Relaxed structures: InGaAs2

In InGaAs2, every In atom was replaced by Al or Sb. Each began in the structure of InGaAs2, and the atoms and the lattice relaxed within its symmetry.

SbGaAs2 (R3m), unstable to distortion according to a learned potential, relaxed in PBE (VASP):
{"group": "R3m", "cell": {"a": 4.018, "c": 25.808}, "sites": [["As", "3a", 0, 0, 0.0177], ["As", "3a", 0, 0, 0.4831], ["Ga", "3a", 0, 0, 0.1211], ["Sb", "3a", 0, 0, 0.6281]]}
